CsZnTlH4 (I4mm)

CsZnTlH4 was modelled from CsMgTlF4 (I4mm) by replacing Mg by Zn, then replacing F by H.

The geometry is from HSE06 (our DFT code, 420 eV cutoff) under symmetry constraints. Values from r2SCAN (our DFT code) and the machine-learned potential PET-MAD-S 1.6 follow a separate relaxation.

Computing times, on virtual CPUs of a shared AMD EPYC server
Method | k-points | One run
HSE06 (our DFT code) | 6×6×6 | 51 s on 2 CPUs
r2SCAN (our DFT code) | 6×6×6 | 43 s on 1 CPU
DSH (VASP) | 3×3×3 | not given
HSE06+BSE (VASP) | 6×6×6 | not given
PET-MAD-S 1.6 | n/a | under 1 s on 1 CPU
One run is the wall time to compute the 7-atom cell from scratch, at fixed geometry with those k-points, plus any analysis of its bands, orbitals and charges, which differs between methods. One run of DSH (VASP) leaves out the run for its permittivity. The time of a method with +BSE in its name includes its semilocal bands and screening, but not the run whose gap it borrows.

A machine-learned potential finds that this structure, once disturbed, distorts and gains at least 94 meV per atom. Spin-orbit coupling is left out of the properties listed below, though the crystal holds Tl.

data_CsZnTlH4
_symmetry_space_group_name_H-M 'I4mm'
_symmetry_Int_Tables_number 107
_cell_length_a 4.159
_cell_length_b 4.159
_cell_length_c 14.305
_cell_angle_alpha 90
_cell_angle_beta 90
_cell_angle_gamma 90
loop_
_atom_site_label
_atom_site_fract_x
_atom_site_fract_y
_atom_site_fract_z
H1 0 0 0.4493
H2 0 0 0.2163
H3 0 0.5 0.332
Zn1 0 0 0.3333
Cs1 0 0 0.9953
Tl1 0 0 0.7284

At 0 K, HSE06 finds it unstable, with imaginary vibration at the zone centre (down to 445i cm⁻¹). In HSE06 it is unstable against its elements.

Property | HSE06 | r2SCAN | PET-MAD-S 1.6
Band gap (eV) | 2.01 | 1.46 | n/a
Formation energy (eV/atom) | 0.059 | 0.012 | 0.035
Volume per atom (Å³) | 17.67 | 17.21 | 16.69
Harmonic-mean electron mass (m_e) | n/a | 0.619 | n/a
Harmonic-mean hole mass (m_e) | n/a | 0.56 | n/a
Highest TO phonon at Γ (cm⁻¹) | 1415 | 1470 | 1496

In HSE06 the gap is indirect. The hybrid DSH in the program VASP disagrees on the band gap, giving 2.73 eV. Excitons were added by the Bethe-Salpeter equation (HSE06+BSE, in VASP), on r2SCAN bands moved rigidly to the gap of HSE06. In tests, such excitons' binding energies lay 10 to 90% above those of published calculations. The ions are held still. In a polar crystal their screening weakens the real binding, at times severalfold if it is well under 1 eV. The equation's k-mesh and limited bands can put its refractive index 5% off, or 10% near the absorption edge. HSE06's gap is often 1 to 3 eV too narrow in a wide-gap crystal, and about 1 eV in a thin film, which puts the excitons too low by as much, and an index up to 15% too high. In HSE06+BSE, the lowest direct exciton's binding energy is 0.39 eV, the lowest bright exciton's energy is 2.70 eV and the mean refractive index at 589 nm is 3.00. The binding energy counts from the smallest direct gap, and that exciton is bright.